Crystal record: WSn3S4Se4 (Pm)

WSn3S4Se4 was modelled from MoSn3S4Se4 (Pm; itself made from SnS2 by substitution) by replacing Mo by W.

We optimised the atoms and lattice with plane-wave r2SCAN+rVV10 in VASP, keeping the symmetry. For comparison we relaxed it with rev-vdW-DF2 (VASP).

Computing times, on virtual CPUs of a shared AMD EPYC server
Method | k-points | One run
r2SCAN+rVV10 (VASP) | 5×9×3 | 4.9 min on 16 CPUs
rev-vdW-DF2 (VASP) | 5×9×3 | 2.2 min on 8 CPUs
SCAN+rVV10 (VASP) | 5×9×3 | 6 min on 6 CPUs
HSE06 (VASP) | 3×5×2 | 15 min on 16 CPUs
One run is the wall time to compute the 12-atom cell from scratch, at fixed geometry with those k-points, plus any analysis of its bands, orbitals and charges, which differs between methods.

A machine-learned potential finds that this structure, once disturbed, distorts and gains at least 8 meV per atom. The formation energy's elemental references include the S8 molecule. The density of states is a broadened average over interpolated bands, and can be 20% or more from the value at the Fermi level itself.

data_WSn3S4Se4
_symmetry_space_group_name_H-M 'Pm'
_symmetry_Int_Tables_number 6
_cell_length_a 6.588
_cell_length_b 3.65
_cell_length_c 12.118
_cell_angle_alpha 90
_cell_angle_beta 90.62
_cell_angle_gamma 90
loop_
_atom_site_label
_atom_site_fract_x
_atom_site_fract_y
_atom_site_fract_z
S1 0.9944 0 0.001
S2 0.0337 0 0.5078
S3 0.4955 0.5 0.002
S4 0.4923 0.5 0.5098
Se1 0.6328 0 0.7483
Se2 0.8354 0.5 0.2542
Se3 0.1916 0.5 0.7419
Se4 0.3343 0 0.2532
W1 0.3286 0 0.6059
Sn1 0.8338 0.5 0.6329
Sn2 0.6636 0 0.122
Sn3 0.1639 0.5 0.1209

Property | r2SCAN+rVV10 | rev-vdW-DF2
Formation energy (eV/atom) | −0.456 | −0.397
Volume per atom (Å³) | 24.28 | 24.29
Density of states within 0.4 eV of E_F (states/eV per atom) | 0.21 | 0.25

It has no band gap in r2SCAN+rVV10.